Relaxed structures: AlInGa2O6

In AlInGa2O6, one Al atom in 4 was replaced by Cd, Sn or Hg. All runs used one cell of 40 atoms, in which the atoms and the lattice relaxed.

AlInGa2O6 (R3), relaxed in r2SCAN:
{"group": "R3", "cell": {"a": 5.062, "c": 13.627}, "sites": [["Al", "3a", 0, 0, 0.3488], ["Ga", "3a", 0, 0, 0.1402], ["Ga", "3a", 0, 0, 0.6487], ["In", "3a", 0, 0, 0.862], ["O", "9b", 0.0167, 0.344, 0.4129], ["O", "9b", 0.0285, 0.7283, 0.2538]]}

Cd substituting for Al in AlInGa2O6 (R3), 1 in 4, spin-polarized, relaxed in r2SCAN:
{"group": "R3", "cell": {"a": 10.237, "c": 13.689}, "sites": [["Al", "9b", 0.1662, 0.3345, 0.9841], ["Cd", "3a", 0, 0, 0.6363], ["Ga", "3a", 0, 0, 0.3514], ["Ga", "3a", 0, 0, 0.8597], ["Ga", "9b", 0.0079, 0.5036, 0.8579], ["Ga", "9b", 0.1679, 0.8285, 0.6843], ["In", "3a", 0, 0, 0.1375], ["In", "9b", 0.1663, 0.831, 0.4693], ["O", "9b", 0.0004, 0.3397, 0.2559], ["O", "9b", 0.0111, 0.8102, 0.5835], ["O", "9b", 0.0146, 0.648, 0.7449], ["O", "9b", 0.0179, 0.1973, 0.08], ["O", "9b", 0.0241, 0.1632, 0.7552], ["O", "9b", 0.16, 0.1533, 0.2534], ["O", "9b", 0.1661, 0.6699, 0.5887], ["O", "9b", 0.1811, 0.4847, 0.0811]]}

Cd substituting for Al in AlInGa2O6 (R3), 1 in 4, spin-polarized, relaxed in PBEsol:
{"group": "R3", "cell": {"a": 10.257, "c": 13.69}, "sites": [["Al", "9b", 0.1663, 0.3344, 0.9839], ["Cd", "3a", 0, 0, 0.6364], ["Ga", "3a", 0, 0, 0.3516], ["Ga", "3a", 0, 0, 0.8598], ["Ga", "9b", 0.0076, 0.5034, 0.8583], ["Ga", "9b", 0.168, 0.8288, 0.6845], ["In", "3a", 0, 0, 0.1374], ["In", "9b", 0.1662, 0.8312, 0.469], ["O", "9b", 0, 0.3398, 0.2558], ["O", "9b", 0.0116, 0.8111, 0.5836], ["O", "9b", 0.0144, 0.6479, 0.745], ["O", "9b", 0.0183, 0.1974, 0.0799], ["O", "9b", 0.0235, 0.1625, 0.7552], ["O", "9b", 0.1597, 0.153, 0.2534], ["O", "9b", 0.1658, 0.6702, 0.5885], ["O", "9b", 0.181, 0.4841, 0.0812]]}

Sn substituting for Al in AlInGa2O6 (R3), 1 in 4, relaxed in r2SCAN:
{"group": "R3", "cell": {"a": 10.257, "c": 13.77}, "sites": [["Al", "9b", 0.1678, 0.3361, 0.9847], ["Ga", "3a", 0, 0, 0.3523], ["Ga", "3a", 0, 0, 0.8682], ["Ga", "9b", 0.0073, 0.5014, 0.8578], ["Ga", "9b", 0.171, 0.8275, 0.6853], ["In", "3a", 0, 0, 0.1403], ["In", "9b", 0.1669, 0.8315, 0.4695], ["O", "9b", 0.0076, 0.8216, 0.5836], ["O", "9b", 0.0087, 0.3366, 0.5878], ["O", "9b", 0.0141, 0.649, 0.7451], ["O", "9b", 0.0194, 0.197, 0.0799], ["O", "9b", 0.0223, 0.1595, 0.7491], ["O", "9b", 0.1607, 0.1559, 0.2537], ["O", "9b", 0.1639, 0.671, 0.5886], ["O", "9b", 0.1803, 0.4839, 0.0798], ["Sn", "3a", 0, 0, 0.6447]]}

Sn substituting for Al in AlInGa2O6 (R3), 1 in 4, relaxed in PBEsol:
{"group": "R3", "cell": {"a": 10.278, "c": 13.773}, "sites": [["Al", "9b", 0.1677, 0.336, 0.9844], ["Ga", "3a", 0, 0, 0.3525], ["Ga", "3a", 0, 0, 0.8682], ["Ga", "9b", 0.0072, 0.5012, 0.858], ["Ga", "9b", 0.1709, 0.8275, 0.6853], ["In", "3a", 0, 0, 0.1402], ["In", "9b", 0.1669, 0.8315, 0.4693], ["O", "9b", 0.0082, 0.8216, 0.5838], ["O", "9b", 0.0093, 0.3369, 0.5876], ["O", "9b", 0.0138, 0.6486, 0.7453], ["O", "9b", 0.0198, 0.1969, 0.0797], ["O", "9b", 0.0221, 0.1592, 0.7495], ["O", "9b", 0.1604, 0.1555, 0.2538], ["O", "9b", 0.1634, 0.6712, 0.5882], ["O", "9b", 0.18, 0.4834, 0.0801], ["Sn", "3a", 0, 0, 0.6445]]}

Hg substituting for Al in AlInGa2O6 (R3), 1 in 4, spin-polarized, relaxed in r2SCAN:
{"group": "R3", "cell": {"a": 10.256, "c": 13.687}, "sites": [["Al", "9b", 0.1664, 0.3344, 0.984], ["Ga", "3a", 0, 0, 0.352], ["Ga", "3a", 0, 0, 0.86], ["Ga", "9b", 0.0091, 0.5034, 0.8576], ["Ga", "9b", 0.1687, 0.8278, 0.6845], ["Hg", "3a", 0, 0, 0.6325], ["In", "3a", 0, 0, 0.1379], ["In", "9b", 0.1664, 0.8303, 0.4687], ["O", "9b", 0.0002, 0.3397, 0.256], ["O", "9b", 0.0107, 0.8062, 0.5835], ["O", "9b", 0.0147, 0.6478, 0.7449], ["O", "9b", 0.0183, 0.1971, 0.0802], ["O", "9b", 0.0255, 0.1649, 0.7557], ["O", "9b", 0.1598, 0.1529, 0.2536], ["O", "9b", 0.1664, 0.67, 0.5889], ["O", "9b", 0.1808, 0.4847, 0.0815]]}

Hg substituting for Al in AlInGa2O6 (R3), 1 in 4, spin-polarized, relaxed in PBEsol:
{"group": "R3", "cell": {"a": 10.276, "c": 13.692}, "sites": [["Al", "9b", 0.1665, 0.3344, 0.9837], ["Ga", "3a", 0, 0, 0.3521], ["Ga", "3a", 0, 0, 0.8603], ["Ga", "9b", 0.0087, 0.5031, 0.8579], ["Ga", "9b", 0.1689, 0.8281, 0.6846], ["Hg", "3a", 0, 0, 0.6331], ["In", "3a", 0, 0, 0.1378], ["In", "9b", 0.1664, 0.8306, 0.4685], ["O", "9b", 0.0066, 0.3334, 0.5893], ["O", "9b", 0.0114, 0.8074, 0.5835], ["O", "9b", 0.0144, 0.6476, 0.7449], ["O", "9b", 0.0187, 0.1971, 0.0801], ["O", "9b", 0.0251, 0.1643, 0.7558], ["O", "9b", 0.1595, 0.1527, 0.2536], ["O", "9b", 0.1662, 0.6703, 0.5887], ["O", "9b", 0.1807, 0.4841, 0.0815]]}
